Computed properties of AgZn3InTe5 (P1)

AgZn3InTe5 was built from AgZn3InS5 (P1) by replacing S by Te.

The geometry is from PBEsol (our DFT code, 420 eV cutoff). Single-point runs followed with the hybrid HSE06 (VASP). Values from the machine-learned potential MACE-MPA-0 follow a separate relaxation.

Computing times, on virtual CPUs of a shared AMD EPYC server
Method | k-points | One run
PBEsol (our DFT code) | 3×3×2 | 1.8 min on 2 CPUs
r2SCAN (our DFT code) | 3×3×2 | 94 s on 2 CPUs
TASK (VASP) | 3×3×2 | not given
HSE06 (VASP) | 2×2×1 | not given
r2SCAN0 (our DFT code) | 2×2×1 | 2.2 min on 2 CPUs
MACE-MPA-0 | n/a | under 1 s on 1 CPU
One run is the wall time to compute the 20-atom cell from scratch, at fixed geometry with those k-points, plus any analysis of its bands, orbitals and charges, which differs between methods.

Spin-orbit coupling is left out of the properties listed below, though the crystal holds Te.

Band gap (eV): PBEsol gives 0.69, HSE06 gives 1.69
Formation energy (eV/atom): PBEsol gives −0.314, MACE-MPA-0 gives −0.418
Volume per atom (Å³): PBEsol gives 29.82, MACE-MPA-0 gives 31.85
Bulk modulus (GPa): MACE-MPA-0 gives 42

In PBEsol the gap is direct; the valence edge is mainly Te p; the conduction edge is mainly Zn s and Te s. r2SCAN0 typically makes a semiconductor's gap 0.7 eV too wide. The hybrid r2SCAN0 in our DFT code disagrees on the band gap, giving 2.64 eV.

At 0 K, PBEsol finds no imaginary vibration at the zone centre.

The crystal is triclinic (P1). Its primitive cell in extended XYZ format, in Å:
20
Lattice="7.203 -0.0022 -0.0031 0.003 7.5707 0.0019 0.0043 3.7877 10.9392" pbc="T T T"
Te 2.625 7.65 4.426
Te 2.654 3.702 6.548
Te 2.606 3.702 2.245
Te 2.799 7.605 8.84
Te 2.751 3.884 10.793
Te 6.226 10.221 8.658
Te 6.23 2.571 0.132
Te 6.235 2.49 4.374
Te 6.399 6.3 2.272
Te 6.35 6.216 6.489
Zn 0.047 3.722 6.487
Zn 3.594 10.097 8.679
Zn 3.6 2.583 0.06
Zn 3.587 2.52 4.429
Zn 7.131 3.788 2.27
Zn 7.187 7.598 4.419
Ag 0.021 3.797 10.936
Ag 3.612 6.262 6.585
In 3.599 6.35 2.164
In 7.203 7.615 8.759